Crystal record: Sn3C4Si3 (Imm2)

Sn3C4Si3 was built from Sn3Ge4Si3 (Imm2; itself made from Ge by substitution) by replacing Ge by C.

We optimised the atoms and lattice with plane-wave r2SCAN in VASP, keeping the symmetry. For comparison we relaxed it with PBEsol (VASP) and the machine-learned potential PET-OMAD-S.

Computing times, on virtual CPUs of a shared AMD EPYC server
Method | k-points | One run
r2SCAN (VASP) | 9×9×9 | 2.9 min on 6 CPUs
PBEsol (VASP) | 9×9×9 | 4.1 min on 2 CPUs
HSE06 (VASP) | 5×5×5 | 38 min on 16 CPUs
PET-OMAD-S | n/a | under 1 s on 1 CPU
One run is the wall time to compute the 10-atom cell from scratch, at fixed geometry with those k-points, plus any analysis of its bands, orbitals and charges, which differs between methods.

An atom moved by 1.3 Å as the cell relaxed, so its bonds may not be those that it was built with. The cell's proportions changed by 50% as it relaxed. A machine-learned potential finds that this structure, once disturbed, distorts and gains at least 296 meV per atom. The formation energy's elemental references include diamond-cubic C. The density of states is a broadened average over interpolated bands, and can be 20% or more from the value at the Fermi level itself.

The crystal is orthorhombic (Imm2). Its primitive cell in JSON:
{"lattice_angstrom": [[0.0, 3.1207, 0.0], [3.1121, 0.0, 0.0], [-1.5561, 1.5603, -16.4874]], "species": ["Si", "Si", "Si", "C", "C", "C", "C", "Sn", "Sn", "Sn"], "fractional": [[0.5644, 0.9356, 0.8712], [0.7805, 0.7195, 0.439], [0.8983, 0.6017, 0.2035], [0.1756, 0.3244, 0.6488], [0.8119, 0.1881, 0.3761], [0.3388, 0.1612, 0.3224], [0.3653, 0.6347, 0.2693], [0.9665, 0.0335, 0.067], [0.6312, 0.3688, 0.7376], [0.2174, 0.7826, 0.5651]]}

Property | r2SCAN | PBEsol | PET-OMAD-S
Formation energy (eV/atom) | 0.960 | 0.881 | 0.888
Volume per atom (Å³) | 16.01 | 15.35 | 15.35
Density of states at E_F (states/eV per atom) | 0.20 | 0.22 | n/a

It has no band gap in r2SCAN.

At 0 K, PET-OMAD-S finds it unstable, with imaginary vibration at the zone centre (down to 25i cm⁻¹). In r2SCAN it is unstable against its elements.